Relaxed structures: SnMoSe4

Biaxial strain was applied to SnMoSe4 in the (0001) plane. Positive strain is tensile. The atoms and the rest of the lattice relaxed, so that the only stress is the imposed one.

SnMoSe4 (P-6m2), relaxed in rev-vdW-DF2 (Quantum ESPRESSO):
{"group": "P-6m2", "cell": {"a": 3.519, "c": 12.903}, "sites": [["Mo", "1a", 0, 0, 0], ["Se", "2g", 0, 0, 0.3592], ["Se", "2h", "1/3", "2/3", 0.1243], ["Sn", "1d", "1/3", "2/3", 0.5]]}

SnMoSe4 (P-6m2), +0.75% biaxial strain in the (0001) plane, relaxed in rev-vdW-DF2 (Quantum ESPRESSO):
{"group": "P-6m2", "cell": {"a": 3.547, "c": 12.767}, "sites": [["Mo", "1a", 0, 0, 0], ["Se", "2g", 0, 0, 0.3592], ["Se", "2h", "1/3", "2/3", 0.1251], ["Sn", "1d", "1/3", "2/3", 0.5]]}

SnMoSe4 (P-6m2), +1.5% biaxial strain in the (0001) plane, relaxed in rev-vdW-DF2 (Quantum ESPRESSO):
{"group": "P-6m2", "cell": {"a": 3.573, "c": 12.645}, "sites": [["Mo", "1a", 0, 0, 0], ["Se", "2g", 0, 0, 0.3591], ["Se", "2h", "1/3", "2/3", 0.1257], ["Sn", "1d", "1/3", "2/3", 0.5]]}

SnMoSe4 (P-6m2), +2.25% biaxial strain in the (0001) plane, relaxed in rev-vdW-DF2 (Quantum ESPRESSO):
{"group": "P-6m2", "cell": {"a": 3.599, "c": 12.549}, "sites": [["Mo", "1a", 0, 0, 0], ["Se", "2g", 0, 0, 0.3588], ["Se", "2h", "1/3", "2/3", 0.1261], ["Sn", "1d", "1/3", "2/3", 0.5]]}

SnMoSe4 (P-6m2), +2.25% biaxial strain in the (0001) plane, other dimensions held, relaxed in rev-vdW-DF2 (Quantum ESPRESSO):
{"group": "P-6m2", "cell": {"a": 3.599, "c": 12.895}, "sites": [["Mo", "1a", 0, 0, 0], ["Se", "2g", 0, 0, 0.3621], ["Se", "2h", "1/3", "2/3", 0.123], ["Sn", "1d", "1/3", "2/3", 0.5]]}
